Relaxed structures: Co4Ag3

A uniaxial stress strained Co4Ag3 along [11-20]. Positive strain is tensile. The atoms and the rest of the lattice relaxed, so that the only stress is the imposed one.

Co4Ag3 (R-3m), spin-polarized, relaxed in r2SCAN:
{"group": "R-3m", "cell": {"a": 2.679, "c": 46.273}, "sites": [["Ag", "3b", 0, 0, 0.5], ["Ag", "6c", 0, 0, 0.3607], ["Co", "6c", 0, 0, 0.0774], ["Co", "6c", 0, 0, 0.2167]]}

Co4Ag3 (R-3m), -1.5% uniaxial strain along [11-20], spin-polarized, relaxed in r2SCAN:
{"group": "C2/m", "cell": {"a": 4.671, "b": 2.639, "c": 15.532, "beta": 95.07}, "sites": [["Ag", "2d", 0, 0.5, 0.5], ["Ag", "4i", 0.1395, 0.5, 0.9178], ["Co", "4i", 0.0788, 0, 0.232], ["Co", "4i", 0.2171, 0, 0.6499]]}

Co4Ag3 (R-3m), -1.5% uniaxial strain along [11-20], spin-polarized, relaxed in PBEsol:
{"group": "C2/m", "cell": {"a": 4.632, "b": 2.618, "c": 15.276, "beta": 95.22}, "sites": [["Ag", "2d", 0, 0.5, 0.5], ["Ag", "4i", 0.1389, 0.5, 0.9179], ["Co", "4i", 0.0783, 0, 0.2315], ["Co", "4i", 0.2167, 0, 0.6495]]}

Co4Ag3 (R-3m), -0.75% uniaxial strain along [11-20], spin-polarized, relaxed in r2SCAN:
{"group": "C2/m", "cell": {"a": 4.656, "b": 2.659, "c": 15.516, "beta": 95.4}, "sites": [["Ag", "2d", 0, 0.5, 0.5], ["Ag", "4i", 0.1394, 0.5, 0.9178], ["Co", "4i", 0.078, 0, 0.232], ["Co", "4i", 0.217, 0, 0.65]]}

Co4Ag3 (R-3m), -0.75% uniaxial strain along [11-20], spin-polarized, relaxed in PBEsol:
{"group": "C2/m", "cell": {"a": 4.618, "b": 2.638, "c": 15.259, "beta": 95.49}, "sites": [["Ag", "2d", 0, 0.5, 0.5], ["Ag", "4i", 0.1391, 0.5, 0.9179], ["Co", "4i", 0.0777, 0, 0.2315], ["Co", "4i", 0.2166, 0, 0.6495]]}

Co4Ag3 (R-3m), +0.75% uniaxial strain along [11-20], spin-polarized, relaxed in r2SCAN:
{"group": "C2/m", "cell": {"a": 4.623, "b": 2.699, "c": 15.486, "beta": 96.08}, "sites": [["Ag", "2d", 0, 0.5, 0.5], ["Ag", "4i", 0.1391, 0.5, 0.9178], ["Co", "4i", 0.0766, 0, 0.2321], ["Co", "4i", 0.2164, 0, 0.6501]]}

Co4Ag3 (R-3m), +0.75% uniaxial strain along [11-20], spin-polarized, relaxed in PBEsol:
{"group": "C2/m", "cell": {"a": 4.589, "b": 2.678, "c": 15.227, "beta": 96.07}, "sites": [["Ag", "2d", 0, 0.5, 0.5], ["Ag", "4i", 0.1394, 0.5, 0.9179], ["Co", "4i", 0.0765, 0, 0.2315], ["Co", "4i", 0.2163, 0, 0.6496]]}

Co4Ag3 (R-3m), +1.5% uniaxial strain along [11-20], spin-polarized, relaxed in r2SCAN:
{"group": "C2/m", "cell": {"a": 4.608, "b": 2.719, "c": 15.47, "beta": 96.44}, "sites": [["Ag", "2d", 0, 0.5, 0.5], ["Ag", "4i", 0.1388, 0.5, 0.9178], ["Co", "4i", 0.0762, 0, 0.2322], ["Co", "4i", 0.216, 0, 0.6501]]}

Co4Ag3 (R-3m), +1.5% uniaxial strain along [11-20], spin-polarized, relaxed in PBEsol:
{"group": "C2/m", "cell": {"a": 4.575, "b": 2.698, "c": 15.213, "beta": 96.36}, "sites": [["Ag", "2d", 0, 0.5, 0.5], ["Ag", "4i", 0.1396, 0.5, 0.9179], ["Co", "4i", 0.0761, 0, 0.2316], ["Co", "4i", 0.2163, 0, 0.6496]]}

Co4Ag3 (R-3m), +1.5% uniaxial strain along [11-20], other dimensions held, spin-polarized, relaxed in r2SCAN:
{"group": "C2/m", "cell": {"a": 4.64, "b": 2.719, "c": 15.5, "beta": 95.73}, "sites": [["Ag", "2d", 0, 0.5, 0.5], ["Ag", "4i", 0.1366, 0.5, 0.9177], ["Co", "4i", 0.0799, 0, 0.2325], ["Co", "4i", 0.2156, 0, 0.6503]]}

Co4Ag3 (R-3m), +1.5% uniaxial strain along [11-20], other dimensions held, spin-polarized, relaxed in PBEsol:
{"group": "C2/m", "cell": {"a": 4.603, "b": 2.698, "c": 15.243, "beta": 95.78}, "sites": [["Ag", "2d", 0, 0.5, 0.5], ["Ag", "4i", 0.1376, 0.5, 0.9178], ["Co", "4i", 0.0786, 0, 0.2318], ["Co", "4i", 0.2162, 0, 0.6497]]}
